Relaxed structures: InGaBi2

Biaxial strain was applied to InGaBi2 in the (0001) plane. Positive strain is tensile. Indices refer to the conventional cell of the ordered crystal (R3m). On the cubic axes of the simpler crystal in which Ga and In aren't told apart, (0001) is of the type {111}. The atoms and the rest of the lattice relaxed, so that the only stress is the imposed one.

InGaBi2 (R3m), -1.6% biaxial strain in the (0001) plane, relaxed in LDA (VASP):
{"group": "R3m", "cell": {"a": 4.491, "c": 22.718}, "sites": [["Bi", "3a", 0, 0, 0.1286], ["Bi", "3a", 0, 0, 0.6192], ["Ga", "3a", 0, 0, 0.5], ["In", "3a", 0, 0, 0.0022]]}

InGaBi2 (R3m), -0.8% biaxial strain in the (0001) plane, relaxed in LDA (VASP):
{"group": "R3m", "cell": {"a": 4.528, "c": 22.586}, "sites": [["Bi", "3a", 0, 0, 0.1289], ["Bi", "3a", 0, 0, 0.6197], ["Ga", "3a", 0, 0, 0.4997], ["In", "3a", 0, 0, 0.0016]]}

InGaBi2 (R3m), +0.8% biaxial strain in the (0001) plane, relaxed in LDA (VASP):
{"group": "R3m", "cell": {"a": 4.601, "c": 22.324}, "sites": [["Bi", "3a", 0, 0, 0.1296], ["Bi", "3a", 0, 0, 0.6207], ["Ga", "3a", 0, 0, 0.4991], ["In", "3a", 0, 0, 0.0006]]}

InGaBi2 (R3m), +1.6% biaxial strain in the (0001) plane, relaxed in LDA (VASP):
{"group": "R3m", "cell": {"a": 4.637, "c": 22.197}, "sites": [["Bi", "3a", 0, 0, 0.1299], ["Bi", "3a", 0, 0, 0.6211], ["Ga", "3a", 0, 0, 0.4988], ["In", "3a", 0, 0, 0.0001]]}

InGaBi2 (R3m), +1.6% biaxial strain in the (0001) plane, other dimensions held, relaxed in LDA (VASP):
{"group": "R3m", "cell": {"a": 4.637, "c": 22.455}, "sites": [["Bi", "3a", 0, 0, 0.1295], ["Bi", "3a", 0, 0, 0.6208], ["Ga", "3a", 0, 0, 0.4992], ["In", "3a", 0, 0, 0.0004]]}
